Relaxed structures: SiP2

One point defect at a time was put into SiP2: Si vacancy; B interstitial. The perfect cell has 24 atoms. Its lattice was held, and the atoms relaxed.

A neutral Si vacancy in SiP2 (Pa-3), 24-atom cell, relaxed in r2SCAN (VASP):
{"group": "R-3", "cell": {"a": 8.089, "c": 19.814}, "sites": [["P", "6c", 0, 0, 0.1973], ["P", "6c", 0, 0, 0.3052], ["P", "18f", 0.0192, 0.7634, 0.5627], ["P", "18f", 0.0302, 0.7679, 0.0658], ["Si", "3a", 0, 0, 0], ["Si", "9d", 0, 0.5, 0.5], ["Si", "9e", 0, 0.5, 0]]}

A neutral B interstitial in SiP2 (Pa-3), 24-atom cell, relaxed in r2SCAN (VASP):
{"group": "R3", "cell": {"a": 8.089, "c": 19.814}, "sites": [["B", "3a", 0, 0, 0.5589], ["P", "3a", 0, 0, 0.2014], ["P", "3a", 0, 0, 0.31], ["P", "3a", 0, 0, 0.7016], ["P", "3a", 0, 0, 0.8102], ["P", "9b", 0.0178, 0.7602, 0.0695], ["P", "9b", 0.0268, 0.7741, 0.5757], ["P", "9b", 0.0797, 0.3892, 0.1017], ["P", "9b", 0.0903, 0.4104, 0.6074], ["Si", "3a", 0, 0, 0.0045], ["Si", "3a", 0, 0, 0.4637], ["Si", "9b", 0.1558, 0.8223, 0.8395], ["Si", "9b", 0.1668, 0.8329, 0.3385]]}

A neutral B interstitial in SiP2 (Pa-3), 24-atom cell, relaxed in PBEsol (Quantum ESPRESSO):
{"group": "R3", "cell": {"a": 8.048, "c": 19.714}, "sites": [["B", "3a", 0, 0, 0.5599], ["P", "3a", 0, 0, 0.201], ["P", "3a", 0, 0, 0.3112], ["P", "3a", 0, 0, 0.7], ["P", "3a", 0, 0, 0.8103], ["P", "9b", 0.0159, 0.7592, 0.0693], ["P", "9b", 0.0266, 0.7735, 0.575], ["P", "9b", 0.0761, 0.3868, 0.1024], ["P", "9b", 0.0888, 0.4122, 0.6076], ["Si", "3a", 0, 0, 0.0046], ["Si", "3a", 0, 0, 0.4631], ["Si", "9b", 0.0001, 0.5127, 0.5063], ["Si", "9b", 0.1664, 0.833, 0.3385]]}
